Relaxed structures: RuCo2Si6

In RuCo2Si6 at 5 GPa, every Ru atom was replaced by Ni, Mo or Ir. Each began in the structure of RuCo2Si6, and the atoms and the lattice relaxed at 5 GPa within its symmetry.

RuCo2Si6 (P-3m1), at 5 GPa, relaxed in PBE (GPAW):
{"group": "P-3m1", "cell": {"a": 3.776, "c": 9.689}, "sites": [["Co", "2d", "1/3", "2/3", 0.658], ["Ru", "1a", 0, 0, 0], ["Si", "2c", 0, 0, 0.2604], ["Si", "2d", "1/3", "2/3", 0.4205], ["Si", "2d", "1/3", "2/3", 0.8893]]}

NiCo2Si6 (P-3m1), at 5 GPa, relaxed in PBE (GPAW):
{"group": "P-3m1", "cell": {"a": 3.781, "c": 9.207}, "sites": [["Co", "2d", "1/3", "2/3", 0.6679], ["Ni", "1a", 0, 0, 0], ["Si", "2c", 0, 0, 0.2566], ["Si", "2d", "1/3", "2/3", 0.4172], ["Si", "2d", "1/3", "2/3", 0.9144]]}

MoCo2Si6 (P-3m1), at 5 GPa, relaxed in PBE (GPAW):
{"group": "P-3m1", "cell": {"a": 3.637, "c": 10.662}, "sites": [["Co", "2d", "1/3", "2/3", 0.6527], ["Mo", "1a", 0, 0, 0], ["Si", "2c", 0, 0, 0.2632], ["Si", "2d", "1/3", "2/3", 0.4345], ["Si", "2d", "1/3", "2/3", 0.8626]]}

IrCo2Si6 (P-3m1), at 5 GPa, relaxed in PBE (GPAW):
{"group": "P-3m1", "cell": {"a": 3.834, "c": 9.5}, "sites": [["Co", "2d", "1/3", "2/3", 0.6592], ["Ir", "1a", 0, 0, 0], ["Si", "2c", 0, 0, 0.2645], ["Si", "2d", "1/3", "2/3", 0.4168], ["Si", "2d", "1/3", "2/3", 0.8966]]}
